Relaxed structures: In2S3

One point defect at a time was put into In2S3: S vacancy; Cu interstitial. The perfect cell has 30 atoms. Its lattice was held, and the atoms relaxed.

A neutral S vacancy in In2S3 (R-3c), 30-atom cell, relaxed in PBEsol (VASP):
{"group": "C2", "cell": {"a": 11.386, "b": 6.574, "c": 17.606, "beta": 90.0}, "sites": [["In", "4c", 0.0087, 0.6682, 0.6061], ["In", "4c", 0.0198, 0.6814, 0.8881], ["In", "4c", 0.1251, 0.1708, 0.0424], ["In", "4c", 0.156, 0.1687, 0.2666], ["In", "4c", 0.1681, 0.1689, 0.5624], ["In", "4c", 0.187, 0.17, 0.7731], ["S", "2b", 0, 0.966, 0.5], ["S", "4c", 0.0008, 0.0275, 0.8344], ["S", "4c", 0.0278, 0.3196, 0.6695], ["S", "4c", 0.1481, 0.5179, 0.4987], ["S", "4c", 0.1484, 0.4588, 0.1583], ["S", "4c", 0.1497, 0.7803, 0.0029], ["S", "4c", 0.1746, 0.8209, 0.3329], ["S", "4c", 0.1775, 0.8703, 0.669], ["S", "4c", 0.2059, 0.5089, 0.8414]]}

A neutral Cu interstitial in In2S3 (R-3c), 30-atom cell, relaxed in PBEsol (VASP):
31
Lattice="3.2868 5.693 0 3.2868 -5.693 0 0 0 -17.6062" pbc="T T T"
In 3.235 -1.761 -17.12
S 2.298 0.312 -16.019
S 5.272 2.032 -15.972
S 2.239 3.713 -15.996
In 3.285 -5.6 -14.936
In 3.288 1.981 -14.116
S 4.271 -3.923 -13.104
S 0.994 -1.604 -13.128
S 4.627 0.08 -13.107
In 3.3 -1.821 -12.05
In 3.31 -5.639 -11.261
S 2.325 -3.538 -10.227
S 5.279 -1.855 -10.215
S 2.325 -0.163 -10.203
In 3.314 1.936 -9.179
In 3.337 -1.887 -8.386
S 4.342 0.219 -7.363
S 1.372 1.898 -7.311
S 4.328 3.625 -7.293
In 0.034 0.005 -6.252
In 3.371 1.871 -5.56
S 2.361 -4.073 -4.393
S 2.136 -0.058 -4.377
S 2.363 3.921 -4.4
In 3.37 -2.041 -3.278
In 6.499 -0.103 -2.565
Cu 2.593 0.936 -2.383
S 4.219 -3.653 -1.405
S 1.331 -1.91 -1.434
S 4.268 -0.158 -1.378
In 3.32 2.075 -0.07
